Relaxed structures: InAl2Sb3

One point defect at a time was put into InAl2Sb3: Al vacancy (site 2 of 2); Cu interstitial. The perfect cell has 24 atoms. Its lattice was held, and the atoms relaxed.

A neutral Al vacancy (site 2 of 2) in InAl2Sb3 (P3m1), 24-atom cell, relaxed in PBE (VASP):
{"group": "P3m1", "cell": {"a": 8.996, "c": 11.027}, "sites": [["Al", "1c", "2/3", "1/3", 0.0063], ["Al", "3d", 0.1621, 0.3242, 0.0121], ["Al", "3d", 0.5026, 0.0051, 0.3319], ["In", "1b", "1/3", "2/3", 0.6675], ["In", "3d", 0.3323, 0.1661, 0.6536], ["Sb", "1a", 0, 0, 0.1109], ["Sb", "1b", "1/3", "2/3", 0.4051], ["Sb", "1c", "2/3", "1/3", 0.7587], ["Sb", "3d", 0.0013, 0.5006, 0.084], ["Sb", "3d", 0.1638, 0.3276, 0.7645], ["Sb", "3d", 0.3126, 0.1563, 0.3949]]}

A neutral Cu interstitial in InAl2Sb3 (P3m1), 24-atom cell, relaxed in PBE (VASP):
{"group": "P3m1", "cell": {"a": 8.996, "c": 11.027}, "sites": [["Al", "1b", "1/3", "2/3", 0.0069], ["Al", "1c", "2/3", "1/3", 0.3246], ["Al", "3d", 0.1685, 0.337, 0.3244], ["Al", "3d", 0.3321, 0.166, 0.0066], ["Cu", "1c", "2/3", "1/3", 0.7544], ["In", "1a", 0, 0, 0.6438], ["In", "3d", 0.0055, 0.5028, 0.6599], ["Sb", "1a", 0, 0, 0.3884], ["Sb", "1b", "1/3", "2/3", 0.7643], ["Sb", "1c", "2/3", "1/3", 0.0785], ["Sb", "3d", 0.1673, 0.3345, 0.0804], ["Sb", "3d", 0.3256, 0.1628, 0.7623], ["Sb", "3d", 0.5004, 0.0008, 0.4011]]}
